Relaxed structures: ZrMo2

The amount of Nb in ZrMo2 was varied, by putting it in place of one Mo atom in cells of 24 and 6 atoms. In each cell the atoms and the lattice relaxed.

ZrMo2 (Fd-3m), relaxed in revTPSS (VASP):
{"group": "Fd-3m", "origin": 2, "cell": {"a": 7.568}, "sites": [["Mo", "16d", 0, 0, 0.5], ["Zr", "8a", 0.125, 0.125, 0.125]]}

Nb substituting for Mo in ZrMo2 (Fd-3m), 6.25% Nb, relaxed in r2SCAN (VASP):
{"group": "R-3m", "cell": {"a": 10.745, "c": 13.234}, "sites": [["Mo", "9d", 0, 0.5, 0.5], ["Mo", "18f", 0, 0.2499, 0], ["Mo", "18h", 0.0836, 0.1672, 0.6683], ["Nb", "3b", 0, 0, 0.5], ["Zr", "6c", 0, 0, 0.1241], ["Zr", "18h", 0.0011, 0.5005, 0.875]]}

Nb substituting for Mo in ZrMo2 (Fd-3m), 6.25% Nb, relaxed in PBEsol (Quantum ESPRESSO):
{"group": "R-3m", "cell": {"a": 10.642, "c": 13.105}, "sites": [["Mo", "9d", 0, 0.5, 0.5], ["Mo", "18f", 0, 0.2498, 0], ["Mo", "18h", 0.0836, 0.1672, 0.6683], ["Nb", "3b", 0, 0, 0.5], ["Zr", "6c", 0, 0, 0.1241], ["Zr", "18h", 0.0011, 0.5005, 0.8751]]}

Nb substituting for Mo in ZrMo2 (Fd-3m), 25% Nb, relaxed in r2SCAN (VASP):
{"group": "R-3m", "cell": {"a": 5.382, "c": 13.44}, "sites": [["Mo", "9e", 0, 0.5, 0], ["Nb", "3b", 0, 0, 0.5], ["Zr", "6c", 0, 0, 0.1241]]}

Nb substituting for Mo in ZrMo2 (Fd-3m), 25% Nb, relaxed in PBEsol (Quantum ESPRESSO):
{"group": "R-3m", "cell": {"a": 5.33, "c": 13.305}, "sites": [["Mo", "9e", 0, 0.5, 0], ["Nb", "3b", 0, 0, 0.5], ["Zr", "6c", 0, 0, 0.1241]]}

Nb substituting for Mo in ZrMo2 (Fd-3m), 25% Nb, relaxed in revTPSS (VASP):
{"group": "R-3m", "cell": {"a": 5.359, "c": 13.409}, "sites": [["Mo", "9e", 0, 0.5, 0], ["Nb", "3b", 0, 0, 0.5], ["Zr", "6c", 0, 0, 0.124]]}
